Tetragonal PbZn4SSe4 from first principles

PbZn4SSe4 was modelled from CdZn4SSe4 (I-4m2; itself made from CdZn4Se5 by substitution) by replacing Cd by Pb.

VASP relaxed the cell in PBEsol, with PBE PAW potentials (S, Zn, Se, Pb_d), a 450 eV cutoff, Gaussian smearing of 0.02 eV. That geometry also served for G0W0@HSE06 (VASP). A copy was also relaxed with the machine-learned potential PET-OMat-S.

Computing times, on virtual CPUs of a shared Intel Xeon server
Method | k-points | One run
PBEsol (VASP) | 6×6×6 | 4.4 min on 1 CPU
r2SCAN (VASP) | 6×6×6 | 3.9 min on 8 CPUs
HSE06 (VASP) | 3×3×3 | 3.9 min on 12 CPUs
RS-DDH (VASP) | 3×3×3 | 4.4 min on 12 CPUs
G0W0@HSE06 (VASP) | 2×2×2 | 26 min on 16 CPUs
evGW0@r2SCAN (VASP) | 2×2×2 | 13 min on 16 CPUs
PET-OMat-S | n/a | under 1 s on 1 CPU
One run is the wall time to compute the 10-atom cell from scratch, at fixed geometry with those k-points, plus any analysis of its bands, orbitals and charges, which differs between methods. One run of RS-DDH (VASP) leaves out the run for its permittivity.

A machine-learned potential finds that this structure, once disturbed, distorts and gains at least 30 meV per atom. The G0W0@HSE06 gap is rough, as its basis and k-mesh aren't fully converged. Spin-orbit coupling is left out of the properties listed below, though the crystal holds Pb. The formation energy's elemental references include the S8 molecule.

{"space_group": "I-4m2 (No. 119)", "abc_angstrom": [4.02, 4.02, 30.07], "angles": [90, 90, 90], "sites": [["S", "2c", 0, 0.5, 0.25], ["Zn", "4e", 0, 0, 0.116], ["Zn", "4e", 0, 0, 0.2913], ["Se", "4f", 0.5, 0, 0.1624], ["Se", "4f", 0, 0.5, 0.0699], ["Pb", "2b", 0, 0, 0.5]]}

Method | Band gap (eV) | Formation energy (eV/atom) | Volume per atom (Å³) | Harmonic-mean electron mass (m_e)
PBEsol | 0.95 | −0.567 | 24.30 | 0.458
G0W0@HSE06 | 1.67 | n/a | n/a | n/a
PET-OMat-S | n/a | −0.620 | 25.60 | n/a

In PBEsol the gap is indirect; the valence edge is mainly Se p. The self-consistent evGW0@r2SCAN in the program VASP gives a band gap of 1.48 eV. r2SCAN in the program VASP disagrees on the harmonic-mean electron mass, giving 0.601 m_e.

At 0 K, PBEsol finds a vibration that is very soft or unstable.